Relaxed structures: Cu2P

Films of Cu2P with (111) faces were cut to different thicknesses. Each has the bulk's composition, and bare surfaces. The in-plane lattice was held at the bulk's, and all atoms relaxed.

Cu2P (Fm-3m), relaxed in PBEsol (GPAW):
{"group": "Fm-3m", "cell": {"a": 5.433}, "sites": [["Cu", "8c", 0.25, 0.25, 0.25], ["P", "4a", 0, 0, 0]]}

Cu2P (Fm-3m), relaxed in r2SCAN+D3(BJ) (our DFT code):
{"group": "Fm-3m", "cell": {"a": 5.406}, "sites": [["Cu", "8c", 0.25, 0.25, 0.25], ["P", "4a", 0, 0, 0]]}

The (111) surface of Cu2P (Fm-3m), 6.2 Å film, relaxed in r2SCAN (our DFT code):
6
Lattice="3.851 0 0 -1.9255 3.335 0 0 0 17.6855" pbc="T T F"
Cu 0 0 6.888
P 0 2.223 7.126
Cu 1.925 1.112 8.179
Cu 0 2.223 9.506
P 1.925 1.112 10.56
Cu 0 0 10.797

The (111) surface of Cu2P (Fm-3m), 6.2 Å film, relaxed in PBEsol (GPAW):
6
Lattice="3.8416 0 0 -1.9208 3.3269 0 0 0 17.6855" pbc="T T F"
Cu 0 0 6.922
P 0 2.218 7.104
Cu 1.921 1.109 8.198
Cu 0 2.218 9.488
P 1.921 1.109 10.581
Cu 0 0 10.764

The (111) surface of Cu2P (Fm-3m), 6.2 Å film, relaxed in r2SCAN+D3(BJ) (our DFT code):
6
Lattice="3.8229 0 0 -1.9114 3.3107 0 0 0 17.6855" pbc="T T F"
Cu 0 0 6.863
P 0 2.207 7.117
Cu 1.911 1.104 8.189
Cu 0 2.207 9.497
P 1.911 1.104 10.568
Cu 0 0 10.822

The (111) surface of Cu2P (Fm-3m), 9.4 Å film, relaxed in r2SCAN (our DFT code):
9
Lattice="3.851 0 0 -1.9255 3.335 0 0 0 20.8092" pbc="T T F"
Cu 0 0 6.884
P 0 2.223 7.201
Cu 1.925 1.112 8.052
Cu 0 2.223 9.56
P 1.925 1.112 10.405
Cu 0 0 11.25
Cu 1.925 1.112 12.758
P 0 0 13.608
Cu 0 2.223 13.925

The (111) surface of Cu2P (Fm-3m), 9.4 Å film, relaxed in PBEsol (GPAW):
9
Lattice="3.8416 0 0 -1.9208 3.3269 0 0 0 20.8092" pbc="T T F"
Cu 0 0 6.883
P 0 2.218 7.2
Cu 1.921 1.109 8.062
Cu 0 2.218 9.56
P 1.921 1.109 10.405
Cu 0 0 11.25
Cu 1.921 1.109 12.747
P 0 0 13.609
Cu 0 2.218 13.927

The (111) surface of Cu2P (Fm-3m), 9.4 Å film, relaxed in r2SCAN+D3(BJ) (our DFT code):
9
Lattice="3.8229 0 0 -1.9114 3.3107 0 0 0 20.8092" pbc="T T F"
Cu 0 0 6.874
P 0 2.207 7.205
Cu 1.911 1.104 8.07
Cu 0 2.207 9.561
P 1.911 1.104 10.405
Cu 0 0 11.249
Cu 1.911 1.104 12.739
P 0 0 13.605
Cu 0 2.207 13.935

The (111) surface of Cu2P (Fm-3m), 12.5 Å film, relaxed in r2SCAN (our DFT code):
12
Lattice="3.851 0 0 -1.9255 3.335 0 0 0 23.9329" pbc="T T F"
Cu 0 0 6.867
P 0 2.223 7.169
Cu 1.925 1.112 8.05
Cu 0 2.223 9.537
P 1.925 1.112 10.427
Cu 0 0 11.157
Cu 1.925 1.112 12.776
P 0 0 13.506
Cu 0 2.223 14.396
Cu 0 0 15.883
P 0 2.223 16.763
Cu 1.925 1.112 17.066

The (111) surface of Cu2P (Fm-3m), 12.5 Å film, relaxed in PBEsol (GPAW):
12
Lattice="3.8416 0 0 -1.9208 3.3269 0 0 0 23.9329" pbc="T T F"
Cu 0 0 6.873
P 0 2.218 7.173
Cu 1.921 1.109 8.067
Cu 0 2.218 9.54
P 1.921 1.109 10.431
Cu 0 0 11.156
Cu 1.921 1.109 12.776
P 0 0 13.502
Cu 0 2.218 14.393
Cu 0 0 15.866
P 0 2.218 16.76
Cu 1.921 1.109 17.06

The (111) surface of Cu2P (Fm-3m), 12.5 Å film, relaxed in r2SCAN+D3(BJ) (our DFT code):
12
Lattice="3.8229 0 0 -1.9114 3.3107 0 0 0 23.9329" pbc="T T F"
Cu 0 0 6.87
P 0 2.207 7.187
Cu 1.911 1.104 8.08
Cu 0 2.207 9.552
P 1.911 1.104 10.435
Cu 0 0 11.165
Cu 1.911 1.104 12.768
P 0 0 13.498
Cu 0 2.207 14.381
Cu 0 0 15.853
P 0 2.207 16.746
Cu 1.911 1.104 17.063

The (111) surface of Cu2P (Fm-3m), 15.6 Å film, relaxed in r2SCAN (our DFT code):
15
Lattice="3.851 0 0 -1.9255 3.335 0 0 0 27.0566" pbc="T T F"
Cu 0 0 6.824
P 0 2.223 7.111
Cu 1.925 1.112 8.042
Cu 0 2.223 9.49
P 1.925 1.112 10.409
Cu 0 0 11.139
Cu 1.925 1.112 12.741
P 0 0 13.528
Cu 0 2.223 14.316
Cu 0 0 15.917
P 0 2.223 16.648
Cu 1.925 1.112 17.567
Cu 0 2.223 19.015
P 1.925 1.112 19.945
Cu 0 0 20.233

The (111) surface of Cu2P (Fm-3m), 15.6 Å film, relaxed in PBEsol (GPAW):
15
Lattice="3.8416 0 0 -1.9208 3.3269 0 0 0 27.0566" pbc="T T F"
Cu 0 0 6.834
P 0 2.218 7.117
Cu 1.921 1.109 8.059
Cu 0 2.218 9.495
P 1.921 1.109 10.414
Cu 0 0 11.145
Cu 1.921 1.109 12.743
P 0 0 13.528
Cu 0 2.218 14.314
Cu 0 0 15.912
P 0 2.218 16.642
Cu 1.921 1.109 17.562
Cu 0 2.218 18.997
P 1.921 1.109 19.94
Cu 0 0 20.222

The (111) surface of Cu2P (Fm-3m), 15.6 Å film, relaxed in r2SCAN+D3(BJ) (our DFT code):
15
Lattice="3.8229 0 0 -1.9114 3.3107 0 0 0 27.0566" pbc="T T F"
Cu 0 0 6.838
P 0 2.207 7.142
Cu 1.911 1.104 8.081
Cu 0 2.207 9.52
P 1.911 1.104 10.428
Cu 0 0 11.158
Cu 1.911 1.104 12.746
P 0 0 13.528
Cu 0 2.207 14.31
Cu 0 0 15.898
P 0 2.207 16.629
Cu 1.911 1.104 17.537
Cu 0 2.207 18.975
P 1.911 1.104 19.915
Cu 0 0 20.219
